Relaxed structures: C4H6Cl10Si4

In C4H6Cl10Si4, every Si atom was replaced by Ge, Sn or Pb. Each began in the structure of C4H6Cl10Si4, and the atoms and the lattice relaxed within its symmetry.

C4H6Cl10Si4 (P-1), relaxed in HSE06+D3 (VASP):
{"group": "P-1", "cell": {"a": 6.335, "b": 8.427, "c": 9.207, "alpha": 89.58, "beta": 80.65, "gamma": 79.84}, "sites": [["C", "2i", 0.0229, 0.3023, 0.5285], ["C", "2i", 0.1369, 0.3452, 0.375], ["Cl", "2i", 0.0901, 0.9023, 0.7849], ["Cl", "2i", 0.1457, 0.627, 0.1326], ["Cl", "2i", 0.3189, 0.4703, 0.7014], ["Cl", "2i", 0.3603, 0.212, 0.049], ["Cl", "2i", 0.3695, 0.9807, 0.3369], ["H", "2i", 0.1061, 0.1878, 0.5656], ["H", "2i", 0.1433, 0.7147, 0.476], ["H", "2i", 0.3011, 0.367, 0.3829], ["Si", "2i", 0.0066, 0.4543, 0.6779], ["Si", "2i", 0.1897, 0.1688, 0.2458]]}

C4H6Cl10Ge4 (P-1), relaxed in rVV10 (our DFT code):
{"group": "P-1", "cell": {"a": 6.171, "b": 8.31, "c": 9.085, "alpha": 88.35, "beta": 83.29, "gamma": 79.72}, "sites": [["C", "2i", 0.0375, 0.2824, 0.5305], ["C", "2i", 0.1563, 0.3341, 0.3836], ["Cl", "2i", 0.1042, 0.92, 0.7981], ["Cl", "2i", 0.1521, 0.6318, 0.1082], ["Cl", "2i", 0.341, 0.4865, 0.7149], ["Cl", "2i", 0.3818, 0.2096, 0.0297], ["Cl", "2i", 0.4001, 0.9389, 0.3357], ["Ge", "2i", 0.0037, 0.4518, 0.6856], ["Ge", "2i", 0.2053, 0.1537, 0.2385], ["H", "2i", 0.1286, 0.1701, 0.5769], ["H", "2i", 0.1311, 0.7376, 0.4806], ["H", "2i", 0.3253, 0.354, 0.3952]]}

C4H6Cl10Ge4 (P-1), relaxed in r2SCAN+D3(BJ) (our DFT code):
{"group": "P-1", "cell": {"a": 6.22, "b": 8.402, "c": 9.117, "alpha": 88.79, "beta": 82.44, "gamma": 79.52}, "sites": [["C", "2i", 0.0322, 0.289, 0.5286], ["C", "2i", 0.1508, 0.3375, 0.3809], ["Cl", "2i", 0.1035, 0.9115, 0.7946], ["Cl", "2i", 0.1515, 0.6294, 0.1153], ["Cl", "2i", 0.3347, 0.479, 0.71], ["Cl", "2i", 0.3736, 0.2093, 0.0339], ["Cl", "2i", 0.3878, 0.9528, 0.3351], ["Ge", "2i", 0.003, 0.4524, 0.6825], ["Ge", "2i", 0.1984, 0.1596, 0.2398], ["H", "2i", 0.1208, 0.1772, 0.5719], ["H", "2i", 0.1344, 0.7295, 0.4816], ["H", "2i", 0.3177, 0.3561, 0.3923]]}

C4H6Cl10Sn4 (P-1), relaxed in rVV10 (our DFT code):
{"group": "P-1", "cell": {"a": 6.339, "b": 8.256, "c": 9.38, "alpha": 87.21, "beta": 88.72, "gamma": 82.96}, "sites": [["C", "2i", 0.0515, 0.2591, 0.5228], ["C", "2i", 0.174, 0.3283, 0.3978], ["Cl", "2i", 0.1011, 0.9472, 0.8093], ["Cl", "2i", 0.1515, 0.6377, 0.0892], ["Cl", "2i", 0.3437, 0.5184, 0.7232], ["Cl", "2i", 0.3975, 0.2105, 0.0211], ["Cl", "2i", 0.4241, 0.8974, 0.341], ["H", "2i", 0.1083, 0.7664, 0.5044], ["H", "2i", 0.1369, 0.1502, 0.5767], ["H", "2i", 0.3342, 0.3533, 0.4252], ["Sn", "2i", 0.0039, 0.56, 0.3093], ["Sn", "2i", 0.2317, 0.1407, 0.237]]}

C4H6Cl10Sn4 (P-1), relaxed in r2SCAN+D3(BJ) (our DFT code):
{"group": "P-1", "cell": {"a": 6.364, "b": 8.363, "c": 9.425, "alpha": 87.48, "beta": 87.31, "gamma": 82.03}, "sites": [["C", "2i", 0.0473, 0.2655, 0.5224], ["C", "2i", 0.1691, 0.33, 0.3941], ["Cl", "2i", 0.0984, 0.9395, 0.8048], ["Cl", "2i", 0.1482, 0.636, 0.0967], ["Cl", "2i", 0.3399, 0.5088, 0.7177], ["Cl", "2i", 0.3934, 0.2095, 0.0263], ["Cl", "2i", 0.4169, 0.911, 0.3391], ["H", "2i", 0.1108, 0.7583, 0.5025], ["H", "2i", 0.1317, 0.1562, 0.5721], ["H", "2i", 0.3278, 0.353, 0.4194], ["Sn", "2i", 0.0026, 0.5579, 0.313], ["Sn", "2i", 0.2252, 0.1451, 0.2385]]}

C4H6Cl10Ge4 (P-1), held on the lattice of C4H6Cl10Si4, relaxed in HSE06+D3 (VASP):
{"group": "P-1", "cell": {"a": 6.324, "b": 8.437, "c": 9.196, "alpha": 89.62, "beta": 80.71, "gamma": 79.76}, "sites": [["C", "2i", 0.0311, 0.2917, 0.5281], ["C", "2i", 0.1467, 0.3376, 0.3788], ["Cl", "2i", 0.0961, 0.9169, 0.7912], ["Cl", "2i", 0.1517, 0.6243, 0.1171], ["Cl", "2i", 0.3303, 0.4804, 0.7045], ["Cl", "2i", 0.373, 0.2055, 0.0336], ["Cl", "2i", 0.3842, 0.9574, 0.3335], ["Ge", "2i", 0.0044, 0.4553, 0.6814], ["Ge", "2i", 0.1978, 0.1575, 0.2395], ["H", "2i", 0.1176, 0.1805, 0.5683], ["H", "2i", 0.1343, 0.7265, 0.4772], ["H", "2i", 0.3113, 0.3579, 0.3861]]}

C4H6Cl10Ge4 (P-1), held on the lattice of C4H6Cl10Si4, relaxed in rVV10 (our DFT code):
{"group": "P-1", "cell": {"a": 6.113, "b": 8.214, "c": 8.953, "alpha": 89.51, "beta": 82.35, "gamma": 79.76}, "sites": [["C", "2i", 0.0366, 0.2811, 0.5303], ["C", "2i", 0.1586, 0.3316, 0.3812], ["Cl", "2i", 0.1022, 0.9289, 0.8007], ["Cl", "2i", 0.1562, 0.6273, 0.1013], ["Cl", "2i", 0.3429, 0.4908, 0.7134], ["Cl", "2i", 0.3872, 0.2062, 0.0228], ["Cl", "2i", 0.4052, 0.9341, 0.3342], ["Ge", "2i", 0.0014, 0.4541, 0.6883], ["Ge", "2i", 0.2097, 0.147, 0.2342], ["H", "2i", 0.128, 0.1678, 0.5753], ["H", "2i", 0.1336, 0.7391, 0.4802], ["H", "2i", 0.329, 0.3521, 0.3926]]}

C4H6Cl10Ge4 (P-1), held on the lattice of C4H6Cl10Si4, relaxed in r2SCAN+D3(BJ) (our DFT code):
{"group": "P-1", "cell": {"a": 6.163, "b": 8.283, "c": 8.983, "alpha": 89.94, "beta": 81.96, "gamma": 79.81}, "sites": [["C", "2i", 0.0288, 0.2871, 0.5278], ["C", "2i", 0.1513, 0.3349, 0.3788], ["Cl", "2i", 0.1043, 0.9207, 0.7978], ["Cl", "2i", 0.1561, 0.626, 0.1094], ["Cl", "2i", 0.3365, 0.4816, 0.7101], ["Cl", "2i", 0.376, 0.2047, 0.0262], ["Cl", "2i", 0.3909, 0.9476, 0.3324], ["Ge", "2i", 0.0011, 0.4539, 0.6852], ["Ge", "2i", 0.2002, 0.1531, 0.235], ["H", "2i", 0.1151, 0.1732, 0.5698], ["H", "2i", 0.1402, 0.7297, 0.4827], ["H", "2i", 0.3198, 0.3536, 0.3906]]}
